CoAuGa3 (P3m1)

This crystal was modelled from CoAuAl3 (P3m1; itself made from Al3Ni2 by substitution) by replacing Al by Ga.

How was it computed?
The geometry is from LDA (VASP, 450 eV cutoff) under symmetry constraints. Values from the machine-learned potential MACE-MPA-0 follow a separate relaxation.

Computing times, on virtual CPUs of a shared server
Method | k-points | One run
LDA (VASP) | 10×10×7 | 2.5 min on 1 CPU
MACE-MPA-0 | n/a | under 1 s on 1 CPU
One run is the wall time to compute the 5-atom cell from scratch, at fixed geometry with those k-points, plus any analysis of its bands, orbitals and charges, which differs between methods.

The density of states is a broadened average over interpolated bands, and can be 20% or more from the value at the Fermi level itself. The properties listed below are for a state with no moment on Co.

What does the calculation predict?
Property | Method and value
Formation energy (eV/atom) | LDA gives −0.277, MACE-MPA-0 gives −0.217
Volume per atom (Å³) | LDA gives 14.85, MACE-MPA-0 gives 15.94
Bulk modulus (GPa) | MACE-MPA-0 gives 112
Density of states at E_F (states/eV per atom) | LDA gives 0.26

It has no band gap in LDA.

What is known of its stability?
At 0 K, MACE-MPA-0 finds no imaginary vibration in a supercell of 40 atoms.

Where are the atoms?
The crystal is trigonal (P3m1). Its primitive cell in POSCAR format:
CoAuGa3
1.0
0 2.0475 -3.5464
0 2.0475 3.5464
5.1116 0 0
Ga Co Au
3 1 1
Direct
0 0 0.0832
0.3333 0.6667 0.3363
0.6667 0.3333 0.6126
0.6667 0.3333 0.1396
0.3333 0.6667 0.8283